Relaxed structures: MgO

The outermost plane of Mg on both faces of a (110) film of MgO was replaced by Ni or Zn. The film has 10 atoms in its cell. They relaxed, at the in-plane lattice that an earlier step gave it.

A (110) film of MgO, about 7 Å thick, relaxed in PBEsol (GPAW):
10
Lattice="2.9768 0 0 0 4.2098 0 0 0 18.9535" pbc="T T F"
O 1.488 0 6.533
Mg 1.488 2.105 6.612
Mg 0 0 7.923
O 0 2.105 7.969
O 1.488 0 9.477
Mg 1.488 2.105 9.477
Mg 0 0 11.031
O 0 2.105 10.985
Mg 1.488 2.105 12.341
O 1.488 0 12.421

A (110) film of MgO, about 7 Å thick, with Ni for the outermost Mg, spin-polarized, relaxed in PBEsol (GPAW):
10
Lattice="2.9768 0 0 0 4.2098 0 0 0 18.8706" pbc="T T F"
O 1.488 0 6.521
Ni 1.488 2.105 6.616
Mg 0 0 7.863
O 0 2.105 7.943
O 1.488 0 9.435
Mg 1.488 2.105 9.435
O 0 2.105 10.928
Mg 0 0 11.008
O 1.488 0 12.35
Ni 1.488 2.105 12.255

A (110) film of MgO, about 7 Å thick, with Zn for the outermost Mg, relaxed in PBEsol (GPAW):
10
Lattice="2.9768 0 0 0 4.2098 0 0 0 18.8706" pbc="T T F"
O 1.488 0 6.506
Zn 1.488 2.105 6.526
Mg 0 0 7.879
O 0 2.105 7.95
O 1.488 0 9.435
Mg 1.488 2.105 9.435
O 0 2.105 10.921
Mg 0 0 10.992
Zn 1.488 2.105 12.345
O 1.488 0 12.364
